Relaxed structures: SnPt4S7Se3

In SnPt4S7Se3, every Sn atom was replaced by Zr or W. Each began in the structure of SnPt4S7Se3, and the atoms and the lattice relaxed within its symmetry.

SnPt4S7Se3 (P3m1), relaxed in r2SCAN+rVV10 (VASP):
{"group": "P3m1", "cell": {"a": 3.625, "c": 26.74}, "sites": [["Pt", "1a", 0, 0, 0.0165], ["Pt", "1a", 0, 0, 0.2136], ["Pt", "1a", 0, 0, 0.397], ["Pt", "1a", 0, 0, 0.5803], ["S", "1b", "1/3", "2/3", 0.0616], ["S", "1b", "1/3", "2/3", 0.2588], ["S", "1b", "1/3", "2/3", 0.4414], ["S", "1b", "1/3", "2/3", 0.625], ["S", "1b", "1/3", "2/3", 0.8535], ["S", "1c", "2/3", "1/3", 0.3525], ["S", "1c", "2/3", "1/3", 0.5361], ["Se", "1c", "2/3", "1/3", 0.1635], ["Se", "1c", "2/3", "1/3", 0.7365], ["Se", "1c", "2/3", "1/3", 0.9662], ["Sn", "1a", 0, 0, 0.7976]]}

ZrPt4S7Se3 (P3m1), relaxed in rev-vdW-DF2 (VASP):
{"group": "P3m1", "cell": {"a": 3.64, "c": 25.656}, "sites": [["Pt", "1a", 0, 0, 0.0173], ["Pt", "1a", 0, 0, 0.2131], ["Pt", "1a", 0, 0, 0.3966], ["Pt", "1a", 0, 0, 0.5807], ["S", "1b", "1/3", "2/3", 0.0644], ["S", "1b", "1/3", "2/3", 0.2603], ["S", "1b", "1/3", "2/3", 0.4431], ["S", "1b", "1/3", "2/3", 0.6274], ["S", "1b", "1/3", "2/3", 0.8557], ["S", "1c", "2/3", "1/3", 0.3501], ["S", "1c", "2/3", "1/3", 0.5344], ["Se", "1c", "2/3", "1/3", 0.1605], ["Se", "1c", "2/3", "1/3", 0.7335], ["Se", "1c", "2/3", "1/3", 0.9643], ["Zr", "1a", 0, 0, 0.7986]]}

WPt4S7Se3 (P3m1), unstable to distortion according to a learned potential, relaxed in rev-vdW-DF2 (VASP):
{"group": "P3m1", "cell": {"a": 3.572, "c": 26.048}, "sites": [["Pt", "1a", 0, 0, 0.0097], ["Pt", "1a", 0, 0, 0.2119], ["Pt", "1a", 0, 0, 0.3987], ["Pt", "1a", 0, 0, 0.5872], ["S", "1b", "1/3", "2/3", 0.0575], ["S", "1b", "1/3", "2/3", 0.2597], ["S", "1b", "1/3", "2/3", 0.446], ["S", "1b", "1/3", "2/3", 0.6346], ["S", "1b", "1/3", "2/3", 0.8513], ["S", "1c", "2/3", "1/3", 0.3515], ["S", "1c", "2/3", "1/3", 0.5401], ["Se", "1c", "2/3", "1/3", 0.1583], ["Se", "1c", "2/3", "1/3", 0.7383], ["Se", "1c", "2/3", "1/3", 0.9559], ["W", "1a", 0, 0, 0.7993]]}
